Orthorhombic TlSr2BiO5 from first principles

This crystal was modelled from RbSr2BiO5 (Immm) by replacing Rb by Tl.

VASP relaxed the cell in HSE06, with PBE PAW potentials (O, Sr_sv, Tl_d, Bi_d), a 520 eV cutoff, Gaussian smearing of 0.02 eV, 25% exact exchange screened at 0.2 1/Å, and energies, forces and stresses corrected to twice the k-points along each axis by r2SCAN's change. That geometry also served for G0W0@r2SCAN (VASP). A copy was also relaxed with r2SCAN (VASP).

Computing times, on virtual CPUs of a shared Intel Xeon server
Method | k-points | One run
HSE06 (VASP) | 4×4×4 | 17 min on 16 CPUs
r2SCAN (VASP) | 6×6×6 | 5.5 min on 1 CPU
LAK (VASP) | 6×6×6 | 2.4 min on 4 CPUs
LMBJ (VASP) | 6×6×6 | 6.2 min on 1 CPU
DD-RSH-CAM (VASP) | 3×3×3 | 4.4 min on 6 CPUs
G0W0@r2SCAN (VASP) | 4×4×4 | 47 min on 16 CPUs
evGW0@r2SCAN (VASP) | 3×3×3 | 12 min on 16 CPUs
One run is the wall time to compute the 9-atom cell from scratch, at fixed geometry with those k-points, plus any analysis of its bands, orbitals and charges, which differs between methods. One run of DD-RSH-CAM (VASP) leaves out the run for its permittivity. Semilocal runs correct the energies, forces and stresses of HSE06 (VASP) for a coarse k-mesh, and a single run's time leaves them out.

A machine-learned potential finds that this structure, once disturbed, distorts and gains at least 8 meV per atom. The G0W0@r2SCAN gap is rough, as its basis and k-mesh aren't fully converged. Spin-orbit coupling is left out of the properties listed below, though the crystal holds Bi and Tl. The HSE06 k-mesh is coarse, which can put its gap about 0.05 eV off.

Method | Band gap (eV) | Formation energy (eV/atom) | Volume per atom (Å³) | Harmonic-mean electron mass (m_e)
HSE06 | 2.87 | −1.737 | 17.15 | 1.367
G0W0@r2SCAN | 3.30 | n/a | n/a | n/a
r2SCAN | 1.88 | −1.929 | 17.25 | 1.423

In HSE06 the gap is indirect; the valence edge is mainly O p and Tl s; the conduction edge is mainly O p and Bi s. The self-consistent evGW0@r2SCAN in the program VASP gives a band gap of 3.53 eV.

At 0 K, the machine-learned potential SevenNet-l3i5 finds it unstable, with imaginary vibration at the zone centre (down to 44i cm⁻¹).

The crystal is orthorhombic, Immm (No. 71), with a = 4.221 Å, b = 6.336 Å, c = 11.546 Å. Its sites are O 2d (0, 1/2, 0), 8l (0, 0.218, 0.3649); Tl 2a (0, 0, 0); Sr 4j (0, 1/2, 0.2236); Bi 2c (0, 0, 1/2).